AlGa4P4Sb (R3m)

AlGa4P4Sb was derived from InGa4P4Sb (R3m; itself made from GaP by substitution) by replacing In by Al.

We optimised the atoms and lattice with plane-wave r2SCAN in our DFT code, keeping the symmetry. We then ran the hybrid HSE06 (our DFT code) on the result.

Computing times, on virtual CPUs of a shared AMD EPYC server
Method | k-points | One run
r2SCAN (our DFT code) | 9×9×9 | 3.3 min on 1 CPU
r2SCAN-L (VASP) | 9×9×9 | not given
r2SCAN0 (our DFT code) | 5×5×5 | 2.1 min on 4 CPUs
HSE06 (our DFT code) | 9×9×9 | 94 s on 16 CPUs
One run is the wall time to compute the 10-atom cell from scratch, at fixed geometry with those k-points, plus any analysis of its bands, orbitals and charges, which differs between methods.

Spin-orbit coupling is left out of the properties listed below, though the crystal holds Sb. The formation energy's elemental references include orthorhombic P. For the thermal conductivity, force constants were fitted to randomly displaced supercells, with k-meshes of their own, for the phonons' Boltzmann equation with three-phonon, four-phonon and isotope scattering. The crystal is perfect, ordered and at its 0 K volume, and conduction and scattering by electrons are left out. With r2SCAN or PBEsol, half of about 90 measured crystals came within a fifth and nine in ten within a factor of 2, not counting the softest and most anharmonic, for which no value is given. Where a gap was too narrow for Born charges, long-range dipole forces are left out, which in tests changed a value by up to about 10%. A random alloy can conduct several times less than an ordered one, and tens of times less if its masses differ widely. A learned potential lacks long-range dipole forces, and is typically 10 to 25% from DFT.

Property | Method and value
Band gap (eV) | r2SCAN gives 0.25, HSE06 gives 0.60
Formation energy (eV/atom) | r2SCAN gives −0.446
Volume per atom (Å³) | r2SCAN gives 21.90
Mean lattice thermal conductivity at 300 K (W/(m K)) | r2SCAN gives 29.5

The r2SCAN gap is so narrow that the bands may be crossed or inverted. r2SCAN0 typically makes a semiconductor's gap 0.7 eV too wide. The hybrid r2SCAN0 in our DFT code disagrees on the band gap, giving 1.42 eV. Local-orbital LDA in the program CP2K disagrees on the band gap, giving 0.00 eV. mBJ in the program VASP has no result, as it failed a test of convergence.

At 0 K, r2SCAN finds no imaginary vibration at the zone centre.

data_AlGa4P4Sb
_symmetry_space_group_name_H-M 'R3m'
_symmetry_Int_Tables_number 160
_cell_length_a 3.951
_cell_length_b 3.951
_cell_length_c 48.605
_cell_angle_alpha 90
_cell_angle_beta 90
_cell_angle_gamma 120
loop_
_atom_site_label
_atom_site_fract_x
_atom_site_fract_y
_atom_site_fract_z
P1 0 0 0.5463
P2 0 0 0.1488
P3 0 0 0.7514
P4 0 0 0.3536
Ga1 0 0 0.5945
Ga2 0 0 0.1975
Ga3 0 0 0.8001
Ga4 0 0 0.4025
Al1 0 0 0.005
Sb1 0 0 0.9503